Relaxed structures: SnSe2

In SnSe2, a fraction x of the Sn atoms was replaced by W. Every composition used one cell of 12 atoms with 4 of these sites, and the atoms and the lattice relaxed.

SnSe2 (P-3m1), relaxed in rVV10 (VASP):
{"group": "P-3m1", "cell": {"a": 3.942, "c": 6.051}, "sites": [["Se", "2d", "1/3", "2/3", 0.2667], ["Sn", "1a", 0, 0, 0]]}

Sn3WSe8 (P-3m1), relaxed in r2SCAN+rVV10 (our DFT code):
{"group": "P-3m1", "cell": {"a": 7.649, "c": 6.015}, "sites": [["Se", "2d", "1/3", "2/3", 0.2656], ["Se", "6i", 0.1551, 0.3102, 0.7504], ["Sn", "3e", 0, 0.5, 0], ["W", "1a", 0, 0, 0]]}

Sn3WSe8 (P-3m1), relaxed in rVV10 (VASP):
{"group": "P-3m1", "cell": {"a": 7.907, "c": 5.815}, "sites": [["Se", "2d", "1/3", "2/3", 0.2836], ["Se", "6i", 0.1524, 0.3049, 0.7386], ["Sn", "3e", 0, 0.5, 0], ["W", "1a", 0, 0, 0]]}

SnWSe4 (P2/m), relaxed in rVV10 (VASP):
{"group": "P2/m", "cell": {"a": 5.863, "b": 3.663, "c": 7.046, "beta": 93.04}, "sites": [["Se", "2m", 0.2572, 0, 0.8548], ["Se", "2n", 0.2683, 0.5, 0.295], ["Sn", "1c", 0, 0, 0.5], ["W", "1b", 0, 0.5, 0]]}

SnW3Se8 (P-3m1), unstable to distortion according to a learned potential, relaxed in rVV10 (VASP):
{"group": "P-3m1", "cell": {"a": 7.337, "c": 6.078}, "sites": [["Se", "2d", "1/3", "2/3", 0.2588], ["Se", "6i", 0.1771, 0.3542, 0.738], ["Sn", "1a", 0, 0, 0], ["W", "3e", 0, 0.5, 0]]}

WSe2 (P-3m1), relaxed in r2SCAN+rVV10 (our DFT code):
{"group": "P-3m1", "cell": {"a": 3.315, "c": 6.568}, "sites": [["Se", "2d", "1/3", "2/3", 0.7447], ["W", "1a", 0, 0, 0]]}

WSe2 (P-3m1), relaxed in rVV10 (VASP):
{"group": "P-3m1", "cell": {"a": 3.366, "c": 6.601}, "sites": [["Se", "2d", "1/3", "2/3", 0.7392], ["W", "1a", 0, 0, 0]]}
